Relaxed structures: SnSi2Ge3

One point defect at a time was put into SnSi2Ge3: Si vacancy (site 2 of 4); Sn-on-Ge antisite (site 1 of 6); H interstitial. The perfect cell has 48 atoms. Its lattice was held, and the atoms relaxed.

A neutral Si vacancy (site 2 of 4) in SnSi2Ge3 (P3m1), 48-atom cell, relaxed in r2SCAN (our DFT code):
{"group": "P3m1", "cell": {"a": 8.082, "c": 20.109}, "sites": [["Ge", "1a", 0, 0, 0.0129], ["Ge", "1a", 0, 0, 0.1358], ["Ge", "1a", 0, 0, 0.3605], ["Ge", "1a", 0, 0, 0.4823], ["Ge", "1c", "2/3", "1/3", 0.1751], ["Ge", "1c", "2/3", "1/3", 0.6657], ["Ge", "3d", 0.0002, 0.5001, 0.4813], ["Ge", "3d", 0.0005, 0.5003, 0.36], ["Ge", "3d", 0.167, 0.3341, 0.6668], ["Ge", "3d", 0.1673, 0.3346, 0.1745], ["Ge", "3d", 0.5005, 0.001, 0.1319], ["Ge", "3d", 0.5023, 0.0046, 0.008], ["Si", "1a", 0, 0, 0.703], ["Si", "1a", 0, 0, 0.8208], ["Si", "1c", "2/3", "1/3", 0.8683], ["Si", "3d", 0.1662, 0.3325, 0.8576], ["Si", "3d", 0.1667, 0.3334, 0.9749], ["Si", "3d", 0.5012, 0.0023, 0.7056], ["Si", "3d", 0.5019, 0.0037, 0.8245], ["Sn", "1c", "2/3", "1/3", 0.3076], ["Sn", "1c", "2/3", "1/3", 0.5336], ["Sn", "3d", 0.1664, 0.3328, 0.3072], ["Sn", "3d", 0.1671, 0.3342, 0.5343]]}

A neutral Si vacancy (site 2 of 4) in SnSi2Ge3 (P3m1), 48-atom cell, relaxed in PBEsol (our DFT code):
{"group": "P3m1", "cell": {"a": 8.052, "c": 20.124}, "sites": [["Ge", "1a", 0, 0, 0.0111], ["Ge", "1a", 0, 0, 0.1342], ["Ge", "1a", 0, 0, 0.3599], ["Ge", "1a", 0, 0, 0.4822], ["Ge", "1c", "2/3", "1/3", 0.175], ["Ge", "1c", "2/3", "1/3", 0.6668], ["Ge", "3d", 0.0011, 0.5005, 0.4814], ["Ge", "3d", 0.0019, 0.5009, 0.3601], ["Ge", "3d", 0.1673, 0.3347, 0.669], ["Ge", "3d", 0.1679, 0.3357, 0.1719], ["Ge", "3d", 0.5019, 0.0037, 0.1292], ["Ge", "3d", 0.5085, 0.017, 0.0045], ["Si", "1a", 0, 0, 0.7043], ["Si", "1a", 0, 0, 0.8219], ["Si", "1c", "2/3", "1/3", 0.8732], ["Si", "3d", 0.1661, 0.3322, 0.8581], ["Si", "3d", 0.1673, 0.3347, 0.9752], ["Si", "3d", 0.5016, 0.0032, 0.7078], ["Si", "3d", 0.5022, 0.0043, 0.8268], ["Sn", "1c", "2/3", "1/3", 0.3073], ["Sn", "1c", "2/3", "1/3", 0.5347], ["Sn", "3d", 0.1666, 0.3332, 0.3049], ["Sn", "3d", 0.167, 0.334, 0.5362]]}

A neutral Si vacancy (site 2 of 4) in SnSi2Ge3 (P3m1), 48-atom cell, relaxed in LDA (CP2K):
{"group": "P3m1", "cell": {"a": 7.969, "c": 19.797}, "sites": [["Ge", "1a", 0, 0, 0.0127], ["Ge", "1a", 0, 0, 0.1358], ["Ge", "1a", 0, 0, 0.3597], ["Ge", "1a", 0, 0, 0.4825], ["Ge", "1c", "2/3", "1/3", 0.1762], ["Ge", "1c", "2/3", "1/3", 0.6647], ["Ge", "3d", 0.0008, 0.5004, 0.4814], ["Ge", "3d", 0.0013, 0.5007, 0.3595], ["Ge", "3d", 0.1671, 0.3343, 0.6667], ["Ge", "3d", 0.1675, 0.3349, 0.1739], ["Ge", "3d", 0.5014, 0.0028, 0.1316], ["Ge", "3d", 0.5073, 0.0146, 0.007], ["Si", "1a", 0, 0, 0.7026], ["Si", "1a", 0, 0, 0.8211], ["Si", "1c", "2/3", "1/3", 0.8719], ["Si", "3d", 0.1661, 0.3323, 0.8579], ["Si", "3d", 0.1673, 0.3346, 0.9761], ["Si", "3d", 0.5016, 0.0033, 0.7056], ["Si", "3d", 0.5023, 0.0045, 0.8254], ["Sn", "1c", "2/3", "1/3", 0.3084], ["Sn", "1c", "2/3", "1/3", 0.5326], ["Sn", "3d", 0.1664, 0.3329, 0.307], ["Sn", "3d", 0.1671, 0.3342, 0.5339]]}

A neutral Sn-on-Ge antisite (site 1 of 6) in SnSi2Ge3 (P3m1), 48-atom cell, relaxed in r2SCAN (our DFT code):
{"group": "P3m1", "cell": {"a": 8.082, "c": 20.109}, "sites": [["Ge", "1a", 0, 0, 0.1407], ["Ge", "1a", 0, 0, 0.3571], ["Ge", "1a", 0, 0, 0.478], ["Ge", "1c", "2/3", "1/3", 0.1734], ["Ge", "1c", "2/3", "1/3", 0.6625], ["Ge", "3d", 0.0007, 0.5004, 0.1336], ["Ge", "3d", 0.0008, 0.5004, 0.0101], ["Ge", "3d", 0.1664, 0.3328, 0.6623], ["Ge", "3d", 0.1681, 0.3362, 0.1759], ["Ge", "3d", 0.5001, 0.0003, 0.4795], ["Ge", "3d", 0.5008, 0.0016, 0.359], ["Si", "1a", 0, 0, 0.7005], ["Si", "1a", 0, 0, 0.8189], ["Si", "1c", "2/3", "1/3", 0.8536], ["Si", "1c", "2/3", "1/3", 0.9721], ["Si", "3d", 0.0004, 0.5002, 0.8171], ["Si", "3d", 0.0005, 0.5003, 0.6994], ["Si", "3d", 0.168, 0.3361, 0.8529], ["Si", "3d", 0.1736, 0.3473, 0.9704], ["Sn", "1a", 0, 0, 0.0111], ["Sn", "1c", "2/3", "1/3", 0.3055], ["Sn", "1c", "2/3", "1/3", 0.5313], ["Sn", "3d", 0.1661, 0.3322, 0.5308], ["Sn", "3d", 0.168, 0.336, 0.3072]]}

A neutral Sn-on-Ge antisite (site 1 of 6) in SnSi2Ge3 (P3m1), 48-atom cell, relaxed in PBEsol (our DFT code):
{"group": "P3m1", "cell": {"a": 8.052, "c": 20.124}, "sites": [["Ge", "1a", 0, 0, 0.1405], ["Ge", "1a", 0, 0, 0.3568], ["Ge", "1a", 0, 0, 0.4777], ["Ge", "1c", "2/3", "1/3", 0.173], ["Ge", "1c", "2/3", "1/3", 0.6631], ["Ge", "3d", 0.0005, 0.5003, 0.0097], ["Ge", "3d", 0.0006, 0.5003, 0.1331], ["Ge", "3d", 0.1663, 0.3326, 0.663], ["Ge", "3d", 0.1682, 0.3365, 0.1755], ["Ge", "3d", 0.5, 0.0001, 0.4798], ["Ge", "3d", 0.501, 0.0019, 0.3593], ["Si", "1a", 0, 0, 0.7011], ["Si", "1a", 0, 0, 0.8192], ["Si", "1c", "2/3", "1/3", 0.8533], ["Si", "1c", "2/3", "1/3", 0.9717], ["Si", "3d", 0.0003, 0.5001, 0.6998], ["Si", "3d", 0.1679, 0.3359, 0.8526], ["Si", "3d", 0.1736, 0.3472, 0.9699], ["Si", "3d", 0.5, 0.0001, 0.8174], ["Sn", "1a", 0, 0, 0.0109], ["Sn", "1c", "2/3", "1/3", 0.3049], ["Sn", "1c", "2/3", "1/3", 0.5322], ["Sn", "3d", 0.1658, 0.3317, 0.5317], ["Sn", "3d", 0.1683, 0.3366, 0.3067]]}

A neutral Sn-on-Ge antisite (site 1 of 6) in SnSi2Ge3 (P3m1), 48-atom cell, relaxed in LDA (CP2K):
{"group": "P3m1", "cell": {"a": 7.969, "c": 19.797}, "sites": [["Ge", "1a", 0, 0, 0.141], ["Ge", "1a", 0, 0, 0.3568], ["Ge", "1a", 0, 0, 0.4781], ["Ge", "1c", "2/3", "1/3", 0.1742], ["Ge", "1c", "2/3", "1/3", 0.6616], ["Ge", "3d", 0.0005, 0.5003, 0.0109], ["Ge", "3d", 0.0007, 0.5003, 0.1344], ["Ge", "3d", 0.1664, 0.3328, 0.6614], ["Ge", "3d", 0.168, 0.336, 0.1765], ["Ge", "3d", 0.5002, 0.0003, 0.4795], ["Ge", "3d", 0.5007, 0.0014, 0.3586], ["Si", "1a", 0, 0, 0.6998], ["Si", "1a", 0, 0, 0.8189], ["Si", "1c", "2/3", "1/3", 0.8534], ["Si", "1c", "2/3", "1/3", 0.9726], ["Si", "3d", 0.0002, 0.5001, 0.817], ["Si", "3d", 0.0005, 0.5003, 0.6987], ["Si", "3d", 0.168, 0.336, 0.8529], ["Si", "3d", 0.1734, 0.3467, 0.971], ["Sn", "1a", 0, 0, 0.0115], ["Sn", "1c", "2/3", "1/3", 0.3061], ["Sn", "1c", "2/3", "1/3", 0.5305], ["Sn", "3d", 0.1662, 0.3324, 0.53], ["Sn", "3d", 0.1679, 0.3358, 0.3076]]}

A neutral H interstitial in SnSi2Ge3 (P3m1), 48-atom cell, relaxed in r2SCAN (our DFT code):
49
Lattice="8.0822 0 0 -4.0411 6.9994 0 0 0 20.1092" pbc="T T T"
Ge 1.98 1.182 0.225
Ge 6.024 1.174 0.208
Ge -0.032 4.683 0.208
Ge 3.995 4.685 0.175
Ge 3.906 4.736 2.631
Ge 1.959 1.194 2.711
Ge 6 1.221 2.683
Ge -0.085 4.681 2.683
Ge 5.905 3.582 3.41
Ge 3.992 0.02 3.489
Ge 8.011 0.041 3.52
Ge 1.942 3.529 3.52
H -0.126 2.398 5.047
Sn -1.526 3.206 5.913
Sn 3.973 0.032 6.148
Sn 2.171 3.573 6.165
Sn 4.046 6.821 6.165
Ge 6.059 1.046 7.235
Ge 1.926 1.213 7.168
Ge 4.395 4.454 7.159
Ge 0.096 4.717 7.235
Ge 1.994 1.174 9.592
Ge 6.046 1.158 9.643
Ge -0.007 4.672 9.643
Ge 4.034 4.662 9.554
Sn 4.01 0.01 10.681
Sn 2.033 3.498 10.671
Sn 6.036 3.507 10.686
Sn 4.042 6.978 10.671
Ge 4.018 0.005 13.324
Ge 2.008 3.501 13.32
Ge 6.051 3.498 13.329
Ge 4.027 6.997 13.32
Si 2.001 1.17 14.085
Si 6.043 1.165 14.081
Si -0.015 4.671 14.081
Si 4.026 4.667 14.086
Si 1.993 1.175 16.454
Si 6.031 1.175 16.454
Si -0.029 4.677 16.454
Si 4.012 4.675 16.46
Si 4.009 0.011 17.184
Si 8.053 0.014 17.177
Si 1.987 3.506 17.177
Si 6.033 3.509 17.182
Si 8.047 0.018 19.548
Si 1.981 3.509 19.548
Si 4.001 0.015 19.559
Si 6.028 3.511 19.558

A neutral H interstitial in SnSi2Ge3 (P3m1), 48-atom cell, relaxed in PBEsol (our DFT code):
49
Lattice="8.0522 0 0 -4.0261 6.9734 0 0 0 20.1238" pbc="T T T"
Ge 1.969 1.18 0.22
Ge 6.006 1.163 0.199
Ge -0.024 4.666 0.199
Ge 3.992 4.661 0.167
Ge 3.87 4.731 2.628
Ge 1.951 1.19 2.711
Ge 5.977 1.214 2.675
Ge -0.082 4.665 2.675
Ge 5.874 3.574 3.389
Ge 3.976 0.021 3.488
Ge 7.978 0.048 3.543
Ge 1.927 3.515 3.543
H 0.025 2.302 4.915
Sn -1.358 3.101 5.821
Sn 3.883 0.075 6.139
Sn 2.246 3.653 6.179
Sn 3.992 6.677 6.179
Ge 6.023 1.024 7.223
Ge 1.825 1.263 7.158
Ge 4.568 4.328 7.214
Ge 0.105 4.72 7.223
Ge 3.939 4.691 9.542
Ge 2.001 1.161 9.576
Ge 6.029 1.212 9.638
Ge -0.055 4.62 9.638
Sn 8.04 0.02 10.718
Sn 1.983 3.476 10.718
Sn 5.921 3.547 10.741
Sn -0.009 6.971 10.685
Ge 3.994 0.011 13.336
Ge 8.023 0.005 13.364
Ge 1.987 3.498 13.364
Ge 6.017 3.491 13.381
Si 1.988 1.169 14.11
Si 6.001 1.156 14.112
Si -0.021 4.673 14.112
Si 3.996 4.658 14.121
Si 1.986 1.17 16.479
Si 6 1.167 16.478
Si -0.031 4.669 16.478
Si 3.984 4.665 16.485
Si 3.992 0.012 17.2
Si 8.019 0.017 17.186
Si 1.975 3.495 17.186
Si 6.004 3.499 17.188
Si 3.983 0.017 19.572
Si 8.021 0.013 19.555
Si 1.979 3.495 19.555
Si 6.015 3.493 19.566

A neutral H interstitial in SnSi2Ge3 (P3m1), 48-atom cell, relaxed in LDA (CP2K):
49
Lattice="7.969 0 0 -3.9845 6.9014 0 0 0 19.7968" pbc="T T T"
Ge 1.95 1.167 0.235
Ge 5.94 1.157 0.217
Ge -0.031 4.618 0.217
Ge 3.938 4.62 0.191
Ge 3.821 4.687 2.614
Ge 1.931 1.178 2.684
Ge 5.906 1.215 2.654
Ge -0.098 4.619 2.654
Ge 3.934 0.021 3.447
Ge 5.797 3.546 3.362
Ge 7.891 0.06 3.49
Ge 1.894 3.476 3.49
H -0.097 2.349 4.924
Sn -1.458 3.134 5.791
Sn 3.915 0.032 6.059
Sn 2.162 3.53 6.089
Sn 3.994 6.703 6.089
Ge 1.895 1.199 7.049
Ge 4.371 4.37 7.048
Ge 5.976 1.032 7.111
Ge 0.096 4.649 7.111
Ge 1.968 1.156 9.443
Ge 3.972 4.6 9.405
Ge 5.961 1.149 9.491
Ge -0.014 4.603 9.491
Sn 3.958 0.008 10.497
Sn 1.999 3.448 10.492
Sn 5.944 3.462 10.515
Sn 3.983 6.885 10.492
Ge 3.964 0.004 13.097
Ge 5.968 3.448 13.111
Ge 1.981 3.451 13.097
Ge 3.972 6.899 13.097
Si 5.959 1.146 13.85
Si -0.012 4.607 13.85
Si 1.975 1.152 13.852
Si 3.97 4.601 13.855
Si 1.965 1.158 16.196
Si 5.944 1.159 16.198
Si -0.03 4.613 16.198
Si 3.952 4.612 16.203
Si 3.952 0.011 16.918
Si 7.939 0.014 16.909
Si 1.958 3.458 16.909
Si 5.945 3.461 16.916
Si 3.943 0.016 19.268
Si 7.934 0.016 19.255
Si 1.954 3.461 19.255
Si 5.942 3.463 19.269
